Relaxed structures: MoTaSTe3

The amount of Bi in MoTaSTe3 was varied, by putting it in place of one Te atom (site 3 of 3) in cells of 24 and 12 atoms. In each cell the atoms and the lattice relaxed.

Bi substituting for Te (site 3 of 3) in MoTaSTe3 (P3m1), 8.33% Bi, relaxed in PBE+D3(BJ) (GPAW):
{"group": "P3m1", "cell": {"a": 6.911, "c": 13.313}, "sites": [["Bi", "1a", 0, 0, 0.0838], ["Mo", "1c", "2/3", "1/3", 0.245], ["Mo", "3d", 0.1626, 0.3251, 0.2459], ["S", "1c", "2/3", "1/3", 0.8816], ["S", "3d", 0.1682, 0.3364, 0.8764], ["Ta", "1a", 0, 0, 0.7688], ["Ta", "3d", 0.5049, 0.0099, 0.7689], ["Te", "1a", 0, 0, 0.3857], ["Te", "1c", "2/3", "1/3", 0.6189], ["Te", "3d", 0.0027, 0.5013, 0.3821], ["Te", "3d", 0.1668, 0.3335, 0.6239], ["Te", "3d", 0.5005, 0.0011, 0.1083]]}

Bi substituting for Te (site 3 of 3) in MoTaSTe3 (P3m1), 16.7% Bi, relaxed in PBE+D3(BJ) (GPAW):
12
Lattice="1.7211 -2.9811 0 -3.4423 0 0 0 0 -26.8141" pbc="T T T"
S 0 -1.987 -25.098
Ta -1.721 -0.994 -23.631
Te 0 -1.987 -21.686
Te -1.721 -0.994 -18.499
Mo 0 -1.987 -16.664
Te -1.721 -0.994 -14.831
S 0 -1.987 -11.821
Ta -1.721 -0.994 -10.367
Te 0 -1.987 -8.414
Te -1.721 -0.994 -5.227
Mo 0 -1.987 -3.417
Bi -1.721 -0.994 -1.23
